Relaxed structures: Cd2ZnSe2Te

In Cd2ZnSe2Te, a fraction x of the Se atoms was replaced by S. Every composition used one cell of 24 atoms with 8 of these sites, and the atoms and the lattice relaxed.

Cd2ZnSe2Te (P1), relaxed in PBEsol:
24
Lattice="-7.9061 2.1451 0.0227 0.0001 8.5809 0.0009 2.7193 4.2895 -9.9031" pbc="T T T"
Cd -0.812 6.436 -9.222
Cd -0.812 10.726 -9.222
Cd -4.719 8.579 -8.584
Cd -4.719 12.869 -8.583
Se -4.895 6.434 -7.064
Se -4.895 10.724 -7.064
Se -0.47 6.436 -6.609
Se -0.47 10.726 -6.608
Zn 0.745 4.29 -6.009
Zn 0.745 8.581 -6.008
Zn -2.803 6.434 -5.683
Zn -2.802 10.724 -5.682
Te -3.017 4.289 -4.205
Te -3.017 8.579 -4.204
Se -6.813 6.437 -3.575
Se -6.813 10.727 -3.575
Cd -5.468 4.292 -2.9
Cd -5.468 8.582 -2.9
Cd -1.117 4.289 -2.166
Cd -1.117 8.579 -2.166
Se -1.285 2.143 -0.661
Se -1.285 6.434 -0.661
Te -5.066 4.292 -0.132
Te -5.065 8.582 -0.132

Cd2ZnS2Te (P1), relaxed in PBEsol:
24
Lattice="-7.6527 2.0872 0.0174 0 8.349 0.0007 2.6264 4.1737 -9.6083" pbc="T T T"
Cd -0.697 6.262 -8.932
Cd -0.697 10.437 -8.931
Cd -4.621 8.347 -8.249
Cd -4.621 12.522 -8.249
S -4.774 6.26 -6.833
S -4.774 10.435 -6.833
S -0.423 6.262 -6.417
S -0.423 10.436 -6.417
Zn 0.705 4.174 -5.821
Zn 0.705 8.349 -5.821
Zn -2.688 6.26 -5.616
Zn -2.688 10.435 -5.616
Te -2.919 4.173 -4.097
Te -2.919 8.347 -4.096
S -6.649 6.263 -3.505
S -6.649 10.437 -3.505
Cd -5.396 4.176 -2.883
Cd -5.396 8.35 -2.883
Cd -1.052 4.174 -2.038
Cd -1.052 8.348 -2.037
S -1.184 2.086 -0.626
S -1.184 6.261 -0.625
Te -4.912 4.176 -0.132
Te -4.912 8.35 -0.131
